Relaxed structures: TiIrGe

In TiIrGe, one Ge atom in 12 was replaced by Ga or Sb. All runs used one cell of 36 atoms, in which the atoms and the lattice relaxed.

TiIrGe (P-6m2), relaxed in r2SCAN+D3(BJ)+SOC:
{"group": "P-6m2", "cell": {"a": 4.236, "c": 2.845}, "sites": [["Ge", "1f", "2/3", "1/3", 0.5], ["Ir", "1d", "1/3", "2/3", 0.5], ["Ti", "1a", 0, 0, 0]]}

Ga substituting for Ge in TiIrGe (P-6m2), 1 in 12, relaxed in r2SCAN:
{"group": "P-6m2", "cell": {"a": 8.513, "c": 8.586}, "sites": [["Ga", "1a", 0, 0, 0], ["Ge", "2g", 0, 0, 0.3367], ["Ge", "3j", 0.0003, 0.5002, 0], ["Ge", "6n", 0.5, 0, 0.3333], ["Ir", "1c", "1/3", "2/3", 0], ["Ir", "2h", "1/3", "2/3", 0.3329], ["Ir", "3j", 0.335, 0.1675, 0], ["Ir", "6n", 0.3331, 0.1665, 0.3333], ["Ti", "1f", "2/3", "1/3", 0.5], ["Ti", "2i", "2/3", "1/3", 0.1669], ["Ti", "3k", 0.1669, 0.3338, 0.5], ["Ti", "6n", 0.1667, 0.3334, 0.1659]]}

Ga substituting for Ge in TiIrGe (P-6m2), 1 in 12, relaxed in PBEsol:
{"group": "P-6m2", "cell": {"a": 8.485, "c": 8.511}, "sites": [["Ga", "1a", 0, 0, 0], ["Ge", "2g", 0, 0, 0.3353], ["Ge", "3j", 0.0004, 0.5002, 0], ["Ge", "6n", 0, 0.5, 0.3333], ["Ir", "1c", "1/3", "2/3", 0], ["Ir", "2h", "1/3", "2/3", 0.333], ["Ir", "3j", 0.3352, 0.1676, 0], ["Ir", "6n", 0.3331, 0.1666, 0.3333], ["Ti", "1f", "2/3", "1/3", 0.5], ["Ti", "2i", "2/3", "1/3", 0.1667], ["Ti", "3k", 0.1668, 0.3336, 0.5], ["Ti", "6n", 0.1667, 0.3333, 0.1658]]}

Ga substituting for Ge in TiIrGe (P-6m2), 1 in 12, relaxed in r2SCAN+D3(BJ)+SOC:
{"group": "P-6m2", "cell": {"a": 8.476, "c": 8.531}, "sites": [["Ga", "1a", 0, 0, 0], ["Ge", "2g", 0, 0, 0.3361], ["Ge", "3j", 0.0003, 0.5001, 0], ["Ge", "6n", 0.5, 0, 0.3336], ["Ir", "1c", "1/3", "2/3", 0], ["Ir", "2h", "1/3", "2/3", 0.333], ["Ir", "3j", 0.3349, 0.1675, 0], ["Ir", "6n", 0.333, 0.1665, 0.3332], ["Ti", "1f", "2/3", "1/3", 0.5], ["Ti", "2i", "2/3", "1/3", 0.1669], ["Ti", "3k", 0.1669, 0.3339, 0.5], ["Ti", "6n", 0.1667, 0.3334, 0.166]]}

Ga substituting for Ge in TiIrGe (P-6m2), 1 in 12, relaxed in HSE06:
{"group": "P-6m2", "cell": {"a": 8.502, "c": 8.513}, "sites": [["Ga", "1a", 0, 0, 0], ["Ge", "2g", 0, 0, 0.3381], ["Ge", "3j", 0.0002, 0.5001, 0], ["Ge", "6n", 0.5001, 0.0001, 0.3341], ["Ir", "1c", "1/3", "2/3", 0], ["Ir", "2h", "1/3", "2/3", 0.3329], ["Ir", "3j", 0.3352, 0.1676, 0], ["Ir", "6n", 0.333, 0.1665, 0.333], ["Ti", "1f", "2/3", "1/3", 0.5], ["Ti", "2i", "2/3", "1/3", 0.1674], ["Ti", "3k", 0.1668, 0.3336, 0.5], ["Ti", "6n", 0.1668, 0.3337, 0.1666]]}

Ga substituting for Ge in TiIrGe (P-6m2), 1 in 12, relaxed in HISS:
{"group": "P-6m2", "cell": {"a": 8.471, "c": 8.464}, "sites": [["Ga", "1a", 0, 0, 0], ["Ge", "2g", 0, 0, 0.3392], ["Ge", "3j", 0, 0.5, 0], ["Ge", "6n", 0.5001, 0.0003, 0.3342], ["Ir", "1c", "1/3", "2/3", 0], ["Ir", "2h", "1/3", "2/3", 0.3328], ["Ir", "3j", 0.335, 0.1675, 0], ["Ir", "6n", 0.3329, 0.1664, 0.3329], ["Ti", "1f", "2/3", "1/3", 0.5], ["Ti", "2i", "2/3", "1/3", 0.1677], ["Ti", "3k", 0.167, 0.3339, 0.5], ["Ti", "6n", 0.1669, 0.3339, 0.1672]]}

Sb substituting for Ge in TiIrGe (P-6m2), 1 in 12, relaxed in r2SCAN:
{"group": "P-6m2", "cell": {"a": 8.546, "c": 8.626}, "sites": [["Ge", "2g", 0, 0, 0.3385], ["Ge", "3j", 0.0043, 0.5021, 0], ["Ge", "6n", 0.0002, 0.5001, 0.3385], ["Ir", "1c", "1/3", "2/3", 0], ["Ir", "2h", "1/3", "2/3", 0.3341], ["Ir", "3j", 0.3489, 0.1744, 0], ["Ir", "6n", 0.3356, 0.1678, 0.3326], ["Sb", "1a", 0, 0, 0], ["Ti", "1f", "2/3", "1/3", 0.5], ["Ti", "2i", "2/3", "1/3", 0.1676], ["Ti", "3k", 0.1651, 0.3302, 0.5], ["Ti", "6n", 0.1683, 0.3366, 0.172]]}

Sb substituting for Ge in TiIrGe (P-6m2), 1 in 12, relaxed in PBEsol:
{"group": "P-6m2", "cell": {"a": 8.517, "c": 8.547}, "sites": [["Ge", "2g", 0, 0, 0.3383], ["Ge", "3j", 0.0038, 0.5019, 0], ["Ge", "6n", 0.5, 0, 0.3371], ["Ir", "1c", "1/3", "2/3", 0], ["Ir", "2h", "1/3", "2/3", 0.3342], ["Ir", "3j", 0.3475, 0.1737, 0], ["Ir", "6n", 0.335, 0.1675, 0.3327], ["Sb", "1a", 0, 0, 0], ["Ti", "1f", "2/3", "1/3", 0.5], ["Ti", "2i", "2/3", "1/3", 0.1672], ["Ti", "3k", 0.1655, 0.331, 0.5], ["Ti", "6n", 0.1685, 0.3371, 0.1712]]}

Sb substituting for Ge in TiIrGe (P-6m2), 1 in 12, relaxed in r2SCAN+D3(BJ)+SOC:
{"group": "P-6m2", "cell": {"a": 8.51, "c": 8.566}, "sites": [["Ge", "2g", 0, 0, 0.3384], ["Ge", "3j", 0.0039, 0.502, 0], ["Ge", "6n", 0.5, 0.0001, 0.3376], ["Ir", "1c", "1/3", "2/3", 0], ["Ir", "2h", "1/3", "2/3", 0.3341], ["Ir", "3j", 0.3477, 0.1739, 0], ["Ir", "6n", 0.335, 0.1675, 0.3327], ["Sb", "1a", 0, 0, 0], ["Ti", "1f", "2/3", "1/3", 0.5], ["Ti", "2i", "2/3", "1/3", 0.1674], ["Ti", "3k", 0.1656, 0.3311, 0.5], ["Ti", "6n", 0.1687, 0.3373, 0.1715]]}

Sb substituting for Ge in TiIrGe (P-6m2), 1 in 12, relaxed in HSE06:
{"group": "P-6m2", "cell": {"a": 8.531, "c": 8.556}, "sites": [["Ge", "2g", 0, 0, 0.3391], ["Ge", "3j", 0.0045, 0.5023, 0], ["Ge", "6n", 0.0004, 0.5002, 0.3387], ["Ir", "1c", "1/3", "2/3", 0], ["Ir", "2h", "1/3", "2/3", 0.3334], ["Ir", "3j", 0.3492, 0.1746, 0], ["Ir", "6n", 0.3363, 0.1682, 0.3325], ["Sb", "1a", 0, 0, 0], ["Ti", "1f", "2/3", "1/3", 0.5], ["Ti", "2i", "2/3", "1/3", 0.1683], ["Ti", "3k", 0.1648, 0.3296, 0.5], ["Ti", "6n", 0.1673, 0.3347, 0.1727]]}

Sb substituting for Ge in TiIrGe (P-6m2), 1 in 12, relaxed in HISS:
{"group": "P-6m2", "cell": {"a": 8.494, "c": 8.525}, "sites": [["Ge", "2g", 0, 0, 0.3396], ["Ge", "3j", 0.0055, 0.5027, 0], ["Ge", "6n", 0.0008, 0.5004, 0.3393], ["Ir", "1c", "1/3", "2/3", 0], ["Ir", "2h", "1/3", "2/3", 0.3329], ["Ir", "3j", 0.3504, 0.1752, 0], ["Ir", "6n", 0.3378, 0.1689, 0.3326], ["Sb", "1a", 0, 0, 0], ["Ti", "1f", "2/3", "1/3", 0.5], ["Ti", "2i", "2/3", "1/3", 0.1675], ["Ti", "3k", 0.1652, 0.3304, 0.5], ["Ti", "6n", 0.167, 0.3341, 0.1745]]}
